Computed properties of Ba3InSb2O9 (P-3m1)

The starting structure is a calculated one from the Alexandria database (agm004673887).

How was it computed?
The geometry is from r2SCAN (our DFT code, 500 eV cutoff) under symmetry constraints. Values from PBEsol (our DFT code), the machine-learned potential MACE-MPA-0 and the hybrid HSE06 (our DFT code) follow a separate relaxation.

Computing times, on virtual CPUs of a shared AMD EPYC server
Method | k-points | One run
r2SCAN (our DFT code) | 6×6×5 | 60 s on 1 CPU
r2SCAN (VASP) | 6×6×5 | not given
PBEsol (our DFT code) | 6×6×5 | 41 s on 1 CPU
MS-PBEl (VASP) | 6×6×5 | not given
r2SCAN+D3(BJ) (our DFT code) | 6×6×5 | 54 s on 2 CPUs
HISS (our DFT code) | 6×6×5 | 40 s on 8 CPUs
HSE06 (our DFT code) | 6×6×5 | 32 s on 8 CPUs
MACE-MPA-0 | n/a | under 1 s on 1 CPU
One run is the wall time to compute the 15-atom cell from scratch, at fixed geometry with those k-points, plus any analysis of its bands, orbitals and charges, which differs between methods.

HSE06 tends to make a metal's bands too wide and its moments too large, so a GGA is often nearer to measurement. The density of states is a broadened average over interpolated bands, and can be 20% or more from the value at the Fermi level itself.

Where are the atoms?
The crystal is trigonal, P-3m1 (No. 164), with a = 5.911 Å, c = 7.237 Å. Its sites are O 3e (0, 1/2, 0), 6i (0.3435, 0.1717, 0.325); In 1b (0, 0, 1/2); Sb 2d (2/3, 1/3, 0.169); Ba 1a (0, 0, 0), 2d (1/3, 2/3, 0.335).

What is known of its stability?
At 0 K, PBEsol finds no imaginary vibration at the zone centre, though MACE-MPA-0 finds it unstable, with imaginary vibration at the zone centre (down to 144i cm⁻¹).

What does the calculation predict?
Formation energy (eV/atom): r2SCAN gives −2.330, PBEsol gives −2.182, MACE-MPA-0 gives −2.240, HSE06 gives −2.115
Bulk modulus (GPa): PBEsol gives 140, MACE-MPA-0 gives 114, HSE06 gives 144
Density of states within 0.4 eV of E_F (states/eV per atom): r2SCAN gives 0.05, PBEsol gives 0.06, HSE06 gives 0.05
Shear modulus (GPa): PBEsol gives 81, MACE-MPA-0 gives 80, HSE06 gives 83